Computed properties of Ni2VTaO6 (R3)

Ni2VTaO6 was modelled from Ni2FeTaO6 (R3) by replacing Fe by Co, then replacing Co by V.

How was it computed?
r2SCAN: meta-GGA DFT (our DFT code), gave the structure
HSE06: hybrid DFT (our DFT code), relaxed for itself
PBEsol: plane-wave DFT (our DFT code), relaxed for itself

Computing times, on virtual CPUs of a shared AMD EPYC server
Method | k-points | One run
r2SCAN (our DFT code) | 8×8×8 | 4.2 min on 1 CPU
r2SCAN (VASP) | 8×8×8 | not given
PBEsol (our DFT code) | 8×8×8 | 2.8 min on 1 CPU
OFR2 (VASP) | 8×8×8 | not given
r2SCAN+rVV10 (our DFT code) | 8×8×8 | 1.7 min on 1 CPU
HSE06 (our DFT code) | 8×8×8 | 93 s on 12 CPUs
HSE12 (our DFT code) | 8×8×8 | 1.8 min on 12 CPUs
HSE06 (VASP) | 5×5×5 | not given
One run is the wall time to compute the 10-atom cell from scratch, at fixed geometry with those k-points, plus any analysis of its bands, orbitals and charges, which differs between methods.

Bulk Ni2VTaO6 was computed with one antiparallel order, which can lower its symmetry. At its relaxed geometry under PBEsol, the parallel order ends about 130 meV per magnetic atom higher, and no other order was tried.

Where are the atoms?
The crystal is trigonal (R3). Its primitive cell in POSCAR format:
Ni2VTaO6
1.0
2.5291 1.4602 4.6619
-2.5291 1.4602 4.6619
0 -2.9204 4.6619
O V Ni Ta
6 1 2 1
Direct
0.0777 0.4141 0.7008
0.4141 0.7008 0.0777
0.7008 0.0777 0.4141
0.9136 0.5816 0.1948
0.5816 0.1948 0.9136
0.1948 0.9136 0.5816
0.2995 0.2995 0.2995
0.9969 0.9969 0.9969
0.5007 0.5007 0.5007
0.7987 0.7987 0.7987

What does the calculation predict?
Method | Band gap (eV) | Formation energy (eV/atom) | Spin moment per atom (μB) | Volume per atom (Å³)
r2SCAN | 0.90 | −2.207 | 0.20 | 10.33
HSE06 | 3.07 | −2.323 | 0.20 | 10.40
PBEsol | 0.00 | −1.848 | 0.18 | 10.03

In r2SCAN the valence edge is mainly V d; the conduction edge is mainly V d. The hybrid HSE12 in our DFT code disagrees on the band gap, giving 3.90 eV. PBEsol+DMFT in the program w2dynamics has no result, as its self-consistent loop didn't settle.

What is known of its stability?
At 0 K, the machine-learned potential SevenNet-l3i5 finds no imaginary vibration in a supercell of 80 atoms.